Orthorhombic YMoN3 from first principles

The starting structure is a calculated one from the Alexandria database (agm002164011).

r2SCAN: meta-GGA DFT (our DFT code), gave the structure
PBEsol: plane-wave DFT (our DFT code), relaxed for itself
PET-OMAD-S: machine-learned potential, relaxed for itself
HSE06: hybrid DFT (our DFT code), relaxed for itself

Computing times, on virtual CPUs of a shared AMD EPYC server
Method | k-points | One run
r2SCAN (our DFT code) | 7×4×7 | 47 s on 1 CPU
r2SCAN (VASP) | 7×4×7 | not given
PBEsol (our DFT code) | 7×4×7 | 29 s on 1 CPU
r2SCAN+rVV10 (VASP) | 7×4×7 | not given
HSE06 (our DFT code) | 4×2×4 | 46 s on 1 CPU
PET-OMAD-S | n/a | under 1 s on 1 CPU
One run is the wall time to compute the 10-atom cell from scratch, at fixed geometry with those k-points, plus any analysis of its bands, orbitals and charges, which differs between methods. Semilocal runs correct the energies, forces and stresses of HSE06 (our DFT code) for a coarse k-mesh, and a single run's time leaves them out.

The crystal is orthorhombic (Cmcm). Its primitive cell in POSCAR format:
YMoN3
1.0
3.4346 0 0
0 0 6.0181
1.7173 -6.55 0
N Y Mo
6 2 2
Direct
0.9964 0.75 0.0073
0.0036 0.25 0.9927
0.3401 0.5191 0.3199
0.6599 0.4809 0.6801
0.6599 0.0191 0.6801
0.3401 0.9809 0.3199
0.184 0.75 0.6321
0.816 0.25 0.3679
0.4283 0.75 0.1434
0.5717 0.25 0.8566

Y has 7 N at 2.38 to 2.47 Å; Mo has 4 N at 1.81 to 1.93 Å.

Property | Method and value
Formation energy (eV/atom) | r2SCAN gives −1.108, PBEsol gives −0.997, PET-OMAD-S gives −1.042, HSE06 gives −0.922
Bulk modulus (GPa) | PBEsol gives 154, PET-OMAD-S gives 152
Shear modulus (GPa) | PBEsol gives 72, PET-OMAD-S gives 75

At 0 K, PBEsol finds no imaginary vibration at the zone centre.